Relaxed structures: NaBaCdSb

The Sb and Cd atoms of NaBaCdSb were arranged in different patterns on the sites that they share. All patterns used one cell of 16 atoms with 8 of these sites, and the atoms and the lattice relaxed.

NaBaCdSb (F-43m), relaxed in r2SCAN:
{"group": "F-43m", "cell": {"a": 8.073}, "sites": [["Ba", "4b", 0, 0, 0.5], ["Cd", "4d", 0.25, 0.25, 0.75], ["Na", "4a", 0, 0, 0], ["Sb", "4c", 0.25, 0.25, 0.25]]}

NaBaCdSb (P42/mmc), relaxed in r2SCAN:
{"group": "P4_2/mmc", "cell": {"a": 5.457, "c": 8.744}, "sites": [["Ba", "2d", 0, 0.5, 0.5], ["Cd", "2f", 0.5, 0.5, 0.25], ["Na", "2c", 0, 0.5, 0], ["Sb", "2e", 0, 0, 0.25]]}

NaBaCdSb (P42/mmc), relaxed in PBEsol:
{"group": "P4_2/mmc", "cell": {"a": 5.363, "c": 8.594}, "sites": [["Ba", "2d", 0, 0.5, 0.5], ["Cd", "2f", 0.5, 0.5, 0.25], ["Na", "2c", 0, 0.5, 0], ["Sb", "2e", 0, 0, 0.25]]}

NaBaCdSb (P-43m), relaxed in PBEsol:
{"group": "P-43m", "cell": {"a": 7.965}, "sites": [["Ba", "4e", 0.2409, 0.2409, 0.7591], ["Cd", "1b", 0.5, 0.5, 0.5], ["Cd", "3c", 0, 0.5, 0.5], ["Na", "4e", 0.2405, 0.2405, 0.2405], ["Sb", "1a", 0, 0, 0], ["Sb", "3d", 0, 0, 0.5]]}

NaBaCdSb (P4/nmm), relaxed in r2SCAN:
{"group": "P4/nmm", "origin": 2, "cell": {"a": 5.725, "c": 8.136}, "sites": [["Ba", "2c", 0.25, 0.25, 0.7642], ["Cd", "2b", 0.25, 0.75, 0.5], ["Na", "2c", 0.25, 0.25, 0.2218], ["Sb", "2a", 0.25, 0.75, 0]]}

NaBaCdSb (P4/nmm), relaxed in PBEsol:
{"group": "P4/nmm", "origin": 2, "cell": {"a": 5.57, "c": 8.091}, "sites": [["Ba", "2c", 0.25, 0.25, 0.7596], ["Cd", "2b", 0.25, 0.75, 0.5], ["Na", "2c", 0.25, 0.25, 0.2313], ["Sb", "2a", 0.25, 0.75, 0]]}
